Cubic TiPdNi4 from first principles

The starting structure is a calculated one from the Alexandria database (agm001186329).

Structure relaxed by r2SCAN in the program VASP. Also run on that structure: the hybrid HSE06 (VASP). Relaxed separately: PBEsol (VASP) and the machine-learned potential PET-OMat-S.

Computing times, on virtual CPUs of a shared Intel Xeon server
Method | k-points | One run
r2SCAN (VASP) | 10×10×10 | not given
r2SCAN (GPAW) | 10×10×10 | 4.3 min on 4 CPUs
PBEsol (VASP) | 10×10×10 | not given
revTPSS (VASP) | 10×10×10 | not given
HSE06 (VASP) | 8×8×8 | not given
HSEsol (VASP) | 8×8×8 | not given
PET-OMat-S | n/a | under 1 s on 1 CPU
One run is the wall time to compute the 6-atom cell from scratch, at fixed geometry with those k-points, plus any analysis of its bands, orbitals and charges, which differs between methods. HSE06 (VASP) takes its exact exchange from every second k-point along each axis. HSEsol (VASP) takes its exact exchange from every second k-point along each axis.

The properties listed below are for a state with no moment on Ni. HSE06 tends to make a metal's bands too wide and its moments too large, so a GGA is often nearer to measurement. The density of states is a broadened average over interpolated bands, and can be 20% or more from the value at the Fermi level itself. The k-mesh alone can make changes of about 3% in the density of states, so its trend here is hardly resolved.

The crystal is cubic (F-43m). Its primitive cell in POSCAR format:
TiPdNi4
1.0
3.2976 -2.3317 -2.3317
0 0 -4.6635
3.2976 2.3317 -2.3317
Ti Ni Pd
1 4 1
Direct
0 0 0
0.3752 0.8743 0.3752
0.3752 0.3752 0.8743
0.3752 0.3752 0.3752
0.8743 0.3752 0.3752
0.75 0.75 0.75

Property | r2SCAN | HSE06 | PBEsol | PET-OMat-S
Formation energy (eV/atom) | −0.314 | n/a | −0.349 | −0.322
Volume per atom (Å³) | 11.95 | n/a | 11.79 | 12.28
Bulk modulus (GPa) | n/a | n/a | n/a | 188
Density of states at E_F (states/eV per atom) | 0.96 | 0.40 | 1.06 | n/a
Highest phonon at Γ (cm⁻¹) | n/a | n/a | 429 | 412

It has no band gap in r2SCAN, and the states at the Fermi level are mainly Ni d. It has none in HSE06 or HSEsol either. VdW-DF2 in the program VASP disagrees on the volume per atom, giving 13.24 Å³.

At 0 K, PBEsol finds no imaginary vibration at the zone centre.